Relaxed structures from a DFT study of Na on Ge's site in GeSe2 (I-42d)

They can include metastable forms and reference structures, such as a clean host or a free molecule. Learned potentials proposed many of the starting structures, and made any amorphous part.

A periodic cell (Ge15NaSe32, charge +2, net moment 1 μB), relaxed in HSE06:
48
Lattice="-11.5864 0 0 0 -11.5864 0 -5.7932 -5.7932 9.6418" pbc="T T T"
Ge -5.837 -11.604 0.074
Ge -11.595 -5.756 0.155
Ge -5.77 -5.84 0.298
Se -10.692 -10.879 1.002
Se -0.874 -0.847 1.034
Se -1.382 -7.403 1.183
Se -4.408 -10.163 1.266
Se -10.155 -4.272 1.303
Se -7.275 -1.394 1.33
Se -7.258 -7.298 1.433
Se -4.391 -4.288 1.434
Ge -11.65 -9.062 2.27
Ge -11.468 -2.591 2.372
Ge -5.792 -8.769 2.569
Ge -5.86 -2.815 2.572
Se -10.035 -7.719 3.329
Se -13.112 -3.935 3.39
Se -13.212 -10.293 3.572
Se -4.34 -7.198 3.608
Se -10.009 -12.869 3.675
Se -4.49 -12.895 3.81
Se -7.256 -4.293 3.758
Se -6.993 -10.25 3.979
Ge -14.224 -8.461 4.604
Ge -14.489 -14.27 4.851
Ge -8.7 -8.909 4.89
Ge -8.856 -2.941 4.853
Se -12.568 -7.039 5.444
Se -10.508 -4.375 5.696
Se -7.586 -7.057 5.874
Se -4.088 -4.499 5.884
Se -13.075 -12.845 6.12
Se -10.136 -10.259 6.185
Se -7.428 -13.35 6.385
Se -4.011 -9.426 6.477
Ge -14.053 -5.934 6.877
Ge -9.083 -5.622 7.09
Ge -8.744 -11.658 7.49
Ge -14.372 -11.443 7.512
Na -5.798 -5.979 7.877
Se -15.162 -7.754 8.085
Se -7.797 -15.655 8.274
Se -13.19 -16.077 8.504
Se -15.957 -12.883 8.455
Se -10.189 -7.185 8.468
Se -7.263 -10.157 8.573
Se -10.136 -13.071 8.749
Se -12.88 -10.11 8.72

A periodic cell (Ge15NaSe32, charge -2, net moment 1 μB), relaxed in HSE06:
48
Lattice="-11.5864 0 0 0 -11.5864 0 -5.7932 -5.7932 9.6418" pbc="T T T"
Ge -5.789 -5.79 0.054
Ge -5.795 -11.574 0.192
Ge -11.583 -5.797 0.159
Se -10.739 -10.801 1.048
Se -0.824 -0.862 1.14
Se -7.146 -7.287 1.283
Se -1.418 -7.332 1.272
Se -10.132 -4.294 1.291
Se -4.422 -4.298 1.266
Se -4.322 -10.176 1.409
Se -7.262 -1.425 1.375
Ge -11.748 -9.031 2.409
Ge -11.383 -2.618 2.448
Ge -5.707 -8.662 2.594
Ge -5.86 -2.908 2.571
Se -10.027 -7.637 3.231
Se -13.155 -3.97 3.228
Se -4.434 -12.96 3.676
Se -7.129 -10.204 3.696
Se -13.213 -10.101 3.817
Se -9.958 -13.048 3.856
Se -4.409 -7.229 3.892
Se -7.171 -4.335 3.871
Ge -14.439 -14.314 4.777
Ge -8.733 -8.859 4.775
Ge -8.684 -14.651 5.314
Ge -14.474 -8.503 5.348
Se -12.547 -6.859 5.521
Se -10.658 -4.745 5.46
Se -7.194 -12.743 5.979
Se -4.372 -10.405 6.006
Se -7.607 -7.176 5.97
Se -3.994 -4.386 5.987
Se -12.997 -13.051 6.143
Se -10.158 -10.13 6.148
Ge -9.276 -5.798 7.02
Ge -13.942 -5.768 7.066
Ge -14.515 -11.661 7.332
Ge -8.638 -11.518 7.334
Se -7.999 -15.621 7.793
Se -15.26 -7.446 7.898
Na -5.851 -5.779 7.949
Se -10.087 -12.991 8.51
Se -13.075 -10.183 8.506
Se -12.929 -15.877 8.61
Se -10.197 -7.255 8.634
Se -15.908 -13.057 8.656
Se -7.259 -10.115 8.666

A periodic cell (Ge15NaSe32, charge -3), relaxed in HSE06:
48
Lattice="-11.5864 0 0 0 -11.5864 0 -5.7932 -5.7932 9.6418" pbc="T T T"
Ge -5.802 -5.817 0.032
Ge -5.792 -11.56 0.216
Ge -11.587 -5.822 0.167
Se -10.699 -10.824 0.92
Se -0.796 -0.865 0.995
Se -4.423 -4.32 1.222
Se -7.156 -7.297 1.285
Se -1.413 -7.347 1.292
Se -10.13 -4.298 1.268
Se -4.331 -10.16 1.445
Se -7.256 -1.413 1.398
Ge -11.726 -9.096 2.356
Ge -11.381 -2.574 2.364
Ge -5.85 -2.93 2.547
Ge -5.722 -8.655 2.627
Se -10.051 -7.653 3.225
Se -13.114 -3.948 3.201
Se -4.419 -12.981 3.643
Se -7.175 -10.189 3.711
Se -9.975 -12.971 3.757
Se -13.162 -10.144 3.776
Se -4.402 -7.277 3.932
Se -7.194 -4.278 3.869
Ge -14.409 -14.309 4.749
Ge -8.759 -8.833 4.797
Ge -8.774 -14.553 5.259
Ge -14.437 -8.573 5.444
Se -12.419 -6.757 5.546
Se -10.693 -4.753 5.513
Se -3.926 -4.405 5.95
Se -7.173 -12.758 5.983
Se -4.479 -10.478 6.005
Se -7.646 -7.151 5.998
Se -13.009 -13.032 6.14
Se -10.164 -10.14 6.166
Ge -13.888 -5.78 7.087
Ge -9.252 -5.725 7.12
Ge -14.578 -11.678 7.314
Ge -8.627 -11.534 7.326
Na -5.806 -5.682 7.784
Se -15.253 -7.378 7.997
Se -8.004 -15.716 8.145
Se -10.081 -13.013 8.497
Se -13.107 -10.215 8.493
Se -12.932 -15.856 8.643
Se -10.274 -7.26 8.614
Se -15.909 -13.09 8.686
Se -7.264 -10.139 8.678

A periodic cell (Ge15NaSe32, charge +3), relaxed in DD-RSH-CAM:
48
Lattice="-11.5864 0 0 0 -11.5864 0 -5.7932 -5.7932 9.6418" pbc="T T T"
Ge -5.799 -11.583 0.074
Ge -11.593 -5.798 0.168
Ge -5.801 -5.788 0.294
Se -10.72 -10.838 1.033
Se -0.898 -0.808 1.066
Se -1.396 -7.381 1.244
Se -4.354 -10.187 1.282
Se -10.2 -4.248 1.271
Se -7.242 -1.409 1.274
Se -7.239 -7.316 1.398
Se -4.355 -4.282 1.4
Ge -11.67 -9.042 2.331
Ge -11.51 -2.584 2.351
Ge -5.733 -8.737 2.532
Ge -5.834 -2.819 2.524
Se -10.044 -7.709 3.382
Se -13.145 -3.901 3.406
Se -9.959 -12.913 3.62
Se -13.217 -10.286 3.626
Se -4.311 -7.187 3.618
Se -7.222 -4.374 3.638
Se -4.583 -12.932 3.899
Se -6.954 -10.198 3.944
Ge -14.247 -8.473 4.664
Ge -8.901 -3.11 4.66
Ge -14.52 -14.263 4.899
Ge -8.664 -8.905 4.891
Se -12.591 -7.091 5.547
Se -10.572 -4.461 5.546
Se -7.528 -7.048 5.889
Se -4.085 -4.529 5.896
Se -13.105 -12.836 6.144
Se -10.08 -10.368 6.105
Se -7.486 -13.725 6.505
Se -4.086 -9.419 6.501
Ge -14.066 -5.946 6.937
Ge -9.111 -5.614 6.949
Ge -8.778 -11.727 7.517
Ge -14.397 -11.424 7.525
Na -5.81 -5.79 7.935
Se -7.914 -15.403 8.112
Se -15.262 -7.731 8.11
Se -13.143 -16.061 8.504
Se -15.917 -12.908 8.505
Se -7.237 -10.253 8.492
Se -10.014 -7.091 8.519
Se -10.225 -13.074 8.748
Se -12.901 -10.078 8.704

A periodic cell (Ge15NaSe32, charge +1), relaxed in DD-RSH-CAM:
48
Lattice="-11.5864 0 0 0 -11.5864 0 -5.7932 -5.7932 9.6418" pbc="T T T"
Ge -5.847 -11.628 0.082
Ge -11.616 -5.745 0.129
Ge -5.737 -5.87 0.278
Se -10.692 -10.926 1.009
Se -0.89 -0.869 0.966
Se -1.377 -7.424 1.134
Se -4.439 -10.113 1.214
Se -10.183 -4.295 1.311
Se -7.264 -7.278 1.413
Se -4.407 -4.297 1.437
Se -7.289 -1.388 1.368
Ge -11.651 -9.083 2.221
Ge -11.487 -2.578 2.358
Ge -5.85 -8.797 2.556
Ge -5.88 -2.834 2.581
Se -10.05 -7.738 3.291
Se -13.062 -3.961 3.432
Se -13.227 -10.287 3.532
Se -4.378 -7.233 3.596
Se -9.995 -12.919 3.672
Se -4.441 -12.933 3.768
Se -7.251 -4.268 3.827
Se -7.05 -10.263 3.972
Ge -14.234 -8.464 4.571
Ge -14.467 -14.299 4.847
Ge -8.734 -8.901 4.892
Ge -8.821 -14.48 4.962
Se -12.594 -7.029 5.408
Se -10.436 -4.337 5.846
Se -7.62 -7.07 5.866
Se -4.095 -4.495 5.894
Se -13.068 -12.859 6.118
Se -7.392 -13.056 6.197
Se -10.208 -10.165 6.212
Se -4.011 -9.445 6.453
Ge -14.041 -5.918 6.87
Ge -9.04 -5.658 7.241
Ge -8.766 -11.594 7.424
Ge -14.364 -11.458 7.5
Na -5.779 -6.051 7.821
Se -15.127 -7.766 8.056
Se -15.985 -12.865 8.407
Se -10.357 -7.259 8.405
Se -13.222 -16.093 8.536
Se -7.736 -15.909 8.494
Se -7.298 -10.128 8.593
Se -10.095 -13.06 8.698
Se -12.87 -10.146 8.722

A periodic cell (Ge15NaSe32, charge -1), relaxed in DD-RSH-CAM:
48
Lattice="-11.5864 0 0 0 -11.5864 0 -5.7932 -5.7932 9.6418" pbc="T T T"
Ge -5.755 -11.584 0.126
Ge -11.598 -5.798 0.056
Ge -5.801 -5.81 0.164
Se -10.722 -10.789 1.021
Se -0.923 -0.75 0.978
Se -1.419 -7.321 1.209
Se -10.208 -4.233 1.16
Se -7.185 -1.437 1.343
Se -4.37 -10.144 1.393
Se -7.216 -7.28 1.361
Se -4.376 -4.363 1.371
Ge -11.695 -8.986 2.312
Ge -11.516 -2.553 2.252
Ge -5.825 -8.752 2.594
Ge -5.762 -2.851 2.559
Se -10.104 -7.577 3.334
Se -13.036 -3.993 3.334
Se -9.979 -12.946 3.577
Se -13.17 -10.203 3.666
Se -4.37 -12.966 3.771
Se -7.235 -10.23 3.793
Se -4.405 -7.292 3.789
Se -7.19 -4.297 3.752
Ge -14.38 -14.347 4.83
Ge -8.785 -8.819 4.843
Ge -8.802 -2.944 4.841
Ge -14.411 -8.649 4.921
Se -12.776 -7.149 5.686
Se -10.387 -4.449 5.678
Se -7.574 -7.134 5.962
Se -3.97 -4.442 5.979
Se -7.418 -13.076 6.093
Se -12.961 -13.004 6.145
Se -4.23 -10.128 6.147
Se -10.22 -10.159 6.151
Ge -14.086 -5.899 7.221
Ge -9.026 -5.654 7.222
Ge -8.782 -11.616 7.336
Ge -14.419 -11.578 7.352
Na -5.772 -5.757 7.771
Se -12.834 -15.908 8.469
Se -7.841 -15.795 8.475
Se -15.919 -13.007 8.499
Se -7.258 -10.191 8.466
Se -15.299 -7.335 8.451
Se -10.242 -7.252 8.485
Se -10.143 -13.039 8.624
Se -13.025 -10.158 8.617

A periodic cell (Ge15NaSe32, charge -2, net moment 1 μB), relaxed in DD-RSH-CAM:
48
Lattice="-11.5864 0 0 0 -11.5864 0 -5.7932 -5.7932 9.6418" pbc="T T T"
Se -4.41 -10.198 1.086
Se -7.195 -7.244 1.05
Se -4.432 -4.319 1.052
Se -9.987 -9.426 1.19
Se -1.461 -7.1 1.186
Se -10.119 -4.516 1.195
Se -1.494 -1.998 1.241
Se -7.299 -1.436 1.162
Na -11.282 -11.659 1.816
Ge -5.743 -8.683 2.253
Ge -5.896 -2.919 2.28
Ge -11.478 -8.341 2.468
Ge -11.703 -3.278 2.464
Se -4.359 -13.146 3.451
Se -7.239 -10.011 3.503
Se -4.325 -7.19 3.455
Se -7.246 -4.433 3.515
Se -12.947 -9.843 3.654
Se -10.289 -13.454 3.821
Se -13.006 -4.614 3.93
Se -10.264 -7.014 4.027
Ge -8.677 -8.6 4.749
Ge -2.922 -2.973 4.691
Ge -2.985 -8.583 4.803
Ge -8.56 -3.05 4.893
Se -13.148 -12.977 5.827
Se -7.159 -13.037 5.905
Se -10.037 -10.191 5.868
Se -4.411 -10.12 5.871
Se -7.062 -7.369 5.901
Se -4.498 -4.236 5.87
Se -13.364 -7.225 6.323
Se -9.738 -4.403 6.429
Ge -14.557 -11.562 7.069
Ge -8.626 -11.621 7.095
Ge -14.802 -5.595 7.294
Ge -8.28 -6.006 7.385
Se -15.939 -13.011 8.293
Se -10.13 -13.018 8.283
Se -13.059 -10.172 8.276
Se -7.234 -10.183 8.322
Se -13.363 -15.798 8.475
Se -6.513 -16.518 8.607
Se -9.686 -7.373 8.603
Se -16.529 -6.68 8.562
Ge -11.645 -5.842 9.359
Ge -11.593 -11.589 9.475
Ge -5.786 -11.603 9.542

A periodic cell (Ge15NaSe32, charge -3), relaxed in DD-RSH-CAM:
48
Lattice="-11.5864 0 0 0 -11.5864 0 -5.7932 -5.7932 9.6418" pbc="T T T"
Na -11.578 -11.557 -0.001
Ge -5.79 -11.588 0.012
Se -9.847 -9.834 1.211
Se -7.21 -7.284 1.156
Se -10.274 -4.347 1.24
Se -4.371 -4.309 1.152
Se -1.738 -1.707 1.177
Se -7.199 -1.465 1.231
Se -4.397 -10.163 1.287
Se -1.332 -7.252 1.252
Ge -11.861 -2.921 2.346
Ge -11.331 -8.65 2.381
Ge -5.792 -2.917 2.433
Ge -5.798 -8.674 2.451
Se -10.25 -13.091 3.422
Se -12.924 -10.086 3.469
Se -4.277 -7.264 3.569
Se -7.303 -4.327 3.564
Se -4.417 -13.162 3.787
Se -7.186 -10.018 3.795
Se -10.15 -7.151 3.807
Se -13.037 -4.422 3.774
Ge -14.357 -8.71 4.715
Ge -8.815 -2.869 4.688
Ge -8.672 -8.564 4.936
Ge -14.516 -3.027 4.925
Se -7.369 -12.964 5.825
Se -4.227 -10.185 5.863
Se -12.949 -7.231 5.851
Se -10.213 -4.335 5.85
Se -13.075 -13.094 6.056
Se -10.114 -10.079 6.074
Se -7.299 -7.14 6.195
Se -4.284 -4.463 6.198
Ge -14.477 -11.587 7.201
Ge -8.709 -11.603 7.195
Ge -14.435 -6.047 7.288
Ge -8.713 -5.516 7.271
Se -13.026 -16.041 8.395
Se -7.5 -15.618 8.411
Se -15.928 -13.007 8.387
Se -7.236 -10.198 8.374
Se -10.118 -7.109 8.391
Se -10.09 -13.031 8.481
Se -13.069 -10.17 8.47
Se -15.63 -7.512 8.475
Ge -11.58 -11.595 9.628
Ge -5.797 -11.602 9.622

A periodic cell (Ge15NaSe32, charge -2, net moment 1 μB), relaxed in DD-RSH-CAM:
48
Lattice="-11.5864 0 0 0 -11.5864 0 -5.7932 -5.7932 9.6418" pbc="T T T"
Na -11.674 -11.524 0.205
Se -7.226 -7.288 1.123
Se -4.372 -4.372 1.112
Se -4.413 -10.141 1.247
Se -10.239 -4.318 1.2
Se -7.187 -1.442 1.22
Se -9.86 -9.813 1.257
Se -1.337 -7.207 1.278
Se -1.809 -1.905 1.275
Ge -5.741 -2.902 2.349
Ge -5.812 -8.659 2.429
Ge -11.342 -8.613 2.416
Ge -11.774 -3.053 2.484
Se -10.248 -13.093 3.45
Se -4.082 -13.188 3.485
Se -12.919 -10.068 3.507
Se -4.288 -7.26 3.559
Se -7.193 -4.263 3.604
Se -7.202 -9.989 3.776
Se -10.182 -7.108 3.84
Se -12.984 -4.542 3.857
Ge -14.419 -8.729 4.728
Ge -8.748 -2.839 4.717
Ge -8.668 -8.523 4.924
Ge -14.45 -3.075 4.942
Se -7.312 -12.92 5.829
Se -4.286 -10.225 5.853
Se -13.047 -7.266 5.932
Se -10.155 -4.305 5.857
Se -13.057 -13.083 6.038
Se -10.096 -10.057 6.06
Se -7.272 -7.131 6.193
Se -4.342 -4.409 6.171
Ge -14.496 -11.597 7.178
Ge -8.678 -11.55 7.189
Ge -14.547 -6.029 7.315
Ge -8.67 -5.508 7.278
Se -7.149 -10.17 8.344
Se -13.081 -16.039 8.369
Se -7.453 -15.616 8.424
Se -15.912 -13.03 8.398
Se -10.052 -13.017 8.436
Se -13.067 -10.18 8.416
Se -10.114 -7.088 8.377
Se -15.796 -7.475 8.495
Ge -11.599 -17.354 9.614
Ge -17.364 -11.62 9.618
Ge -11.596 -11.624 9.575

A periodic cell (Ge15NaSe32, net moment 1 μB), relaxed in DD-RSH-CAM:
48
Lattice="-11.5864 0 0 0 -11.5864 0 -5.7932 -5.7932 9.6418" pbc="T T T"
Ge -5.791 -11.588 0.106
Ge -11.605 -5.77 0.086
Ge -5.764 -5.835 0.23
Se -10.716 -10.861 1.006
Se -0.909 -0.813 0.969
Se -1.399 -7.382 1.151
Se -10.197 -4.26 1.237
Se -4.386 -10.12 1.306
Se -7.235 -7.286 1.384
Se -4.385 -4.324 1.416
Se -7.224 -1.39 1.368
Ge -11.688 -9.042 2.255
Ge -11.512 -2.571 2.309
Ge -5.828 -8.77 2.58
Ge -5.819 -2.837 2.579
Se -10.088 -7.673 3.29
Se -13.058 -3.981 3.393
Se -9.992 -12.926 3.611
Se -13.188 -10.258 3.606
Se -4.373 -7.277 3.709
Se -4.413 -12.94 3.789
Se -7.232 -4.271 3.788
Se -7.143 -10.259 3.868
Ge -14.435 -14.33 4.848
Ge -8.768 -8.874 4.843
Ge -14.308 -8.575 4.78
Ge -8.822 -14.496 4.9
Se -12.681 -7.053 5.527
Se -10.429 -4.367 5.776
Se -7.634 -7.077 5.856
Se -4.045 -4.448 5.985
Se -7.411 -13.061 6.139
Se -13.016 -12.946 6.137
Se -10.222 -10.149 6.185
Se -4.111 -9.798 6.321
Ge -14.063 -5.905 7.051
Ge -9.042 -5.645 7.221
Ge -8.774 -11.595 7.373
Ge -14.397 -11.51 7.41
Na -5.814 -6.044 7.775
Se -15.174 -7.547 8.279
Se -10.302 -7.243 8.443
Se -13.027 -15.973 8.518
Se -7.745 -15.871 8.457
Se -15.937 -12.937 8.47
Se -7.27 -10.155 8.517
Se -10.106 -13.037 8.669
Se -12.942 -10.161 8.667

A periodic cell (Ge15NaSe32, charge +2, net moment 1 μB), relaxed in DD-RSH-CAM:
48
Lattice="-11.5864 0 0 0 -11.5864 0 -5.7932 -5.7932 9.6418" pbc="T T T"
Ge -5.837 -11.604 0.085
Ge -11.592 -5.754 0.155
Ge -5.769 -5.837 0.296
Se -10.694 -10.878 0.994
Se -0.868 -0.852 1.027
Se -1.373 -7.397 1.184
Se -4.407 -10.162 1.266
Se -10.16 -4.272 1.304
Se -7.274 -1.397 1.331
Se -7.252 -7.301 1.421
Se -4.395 -4.284 1.431
Ge -11.644 -9.06 2.261
Ge -11.473 -2.593 2.369
Ge -5.792 -8.769 2.56
Ge -5.859 -2.814 2.57
Se -10.036 -7.731 3.335
Se -13.112 -3.92 3.399
Se -13.208 -10.279 3.561
Se -4.338 -7.21 3.607
Se -10.007 -12.884 3.672
Se -4.492 -12.905 3.819
Se -7.259 -4.285 3.755
Se -6.995 -10.239 3.976
Ge -14.222 -8.465 4.605
Ge -14.493 -14.271 4.864
Ge -8.698 -8.91 4.899
Ge -8.853 -2.94 4.86
Se -12.581 -7.039 5.452
Se -10.497 -4.381 5.698
Se -7.58 -7.06 5.877
Se -4.097 -4.496 5.888
Se -13.073 -12.856 6.129
Se -10.141 -10.259 6.18
Se -7.421 -13.343 6.383
Se -4.014 -9.424 6.48
Ge -14.058 -5.926 6.878
Ge -9.079 -5.628 7.092
Ge -8.749 -11.656 7.479
Ge -14.367 -11.445 7.505
Na -5.801 -5.976 7.878
Se -15.169 -7.741 8.091
Se -7.798 -15.662 8.273
Se -13.186 -16.085 8.507
Se -15.949 -12.875 8.457
Se -10.192 -7.178 8.474
Se -7.266 -10.167 8.57
Se -10.145 -13.06 8.737
Se -12.88 -10.119 8.718

A periodic cell (Ge15NaSe32, charge -2, net moment 1 μB), relaxed in DD-RSH-CAM:
48
Lattice="-11.5864 0 0 0 -11.5864 0 -5.7932 -5.7932 9.6418" pbc="T T T"
Ge -5.787 -5.791 0.055
Ge -5.794 -11.574 0.196
Ge -11.581 -5.797 0.156
Se -10.747 -10.799 1.052
Se -0.82 -0.86 1.143
Se -7.14 -7.286 1.284
Se -1.412 -7.331 1.269
Se -10.14 -4.295 1.293
Se -4.43 -4.297 1.271
Se -4.326 -10.175 1.41
Se -7.259 -1.424 1.376
Ge -11.751 -9.03 2.41
Ge -11.383 -2.617 2.448
Ge -5.707 -8.663 2.594
Ge -5.861 -2.906 2.574
Se -10.027 -7.643 3.232
Se -13.153 -3.967 3.226
Se -4.434 -12.965 3.68
Se -7.129 -10.196 3.7
Se -13.212 -10.1 3.819
Se -9.957 -13.053 3.856
Se -4.409 -7.234 3.892
Se -7.171 -4.332 3.871
Ge -14.439 -14.317 4.776
Ge -8.732 -8.857 4.778
Ge -8.684 -14.653 5.312
Ge -14.472 -8.502 5.344
Se -12.552 -6.863 5.524
Se -10.649 -4.737 5.459
Se -7.205 -12.746 5.981
Se -4.364 -10.402 6.008
Se -7.605 -7.177 5.972
Se -3.995 -4.384 5.986
Se -13.006 -13.051 6.143
Se -10.155 -10.131 6.146
Ge -9.273 -5.797 7.014
Ge -13.945 -5.768 7.06
Ge -14.515 -11.661 7.334
Ge -8.64 -11.516 7.335
Se -7.993 -15.627 7.785
Se -15.263 -7.444 7.887
Na -5.85 -5.779 7.95
Se -10.087 -12.986 8.509
Se -13.074 -10.189 8.508
Se -12.929 -15.888 8.607
Se -10.198 -7.245 8.63
Se -15.906 -13.055 8.657
Se -7.26 -10.119 8.668

A periodic cell (Ge15NaSe32, charge -3), relaxed in DD-RSH-CAM:
48
Lattice="-11.5864 0 0 0 -11.5864 0 -5.7932 -5.7932 9.6418" pbc="T T T"
Ge -5.801 -5.816 0.031
Ge -5.793 -11.559 0.212
Ge -11.586 -5.822 0.161
Se -10.706 -10.821 0.925
Se -0.79 -0.862 1.001
Se -4.433 -4.318 1.226
Se -7.147 -7.298 1.285
Se -1.402 -7.349 1.287
Se -10.14 -4.298 1.268
Se -4.341 -10.16 1.444
Se -7.247 -1.413 1.398
Ge -11.727 -9.097 2.36
Ge -11.382 -2.574 2.367
Ge -5.723 -8.656 2.631
Ge -5.851 -2.929 2.554
Se -10.051 -7.655 3.223
Se -13.113 -3.949 3.2
Se -4.42 -12.985 3.648
Se -7.174 -10.184 3.716
Se -9.974 -12.974 3.756
Se -13.163 -10.146 3.778
Se -4.402 -7.28 3.931
Se -7.194 -4.281 3.869
Ge -14.409 -14.313 4.747
Ge -8.759 -8.829 4.795
Ge -8.773 -14.556 5.253
Ge -14.433 -8.572 5.441
Se -12.421 -6.759 5.55
Se -10.688 -4.746 5.515
Se -7.184 -12.759 5.984
Se -4.472 -10.478 6.007
Se -7.647 -7.152 6
Se -3.924 -4.404 5.951
Se -13.02 -13.032 6.139
Se -10.155 -10.141 6.163
Ge -13.889 -5.78 7.082
Ge -9.251 -5.725 7.115
Ge -14.579 -11.678 7.318
Ge -8.626 -11.532 7.331
Na -5.805 -5.681 7.784
Se -15.258 -7.373 7.988
Se -8 -15.721 8.135
Se -10.082 -13.009 8.496
Se -13.105 -10.219 8.493
Se -12.933 -15.862 8.639
Se -10.273 -7.254 8.611
Se -15.907 -13.091 8.688
Se -7.265 -10.139 8.683
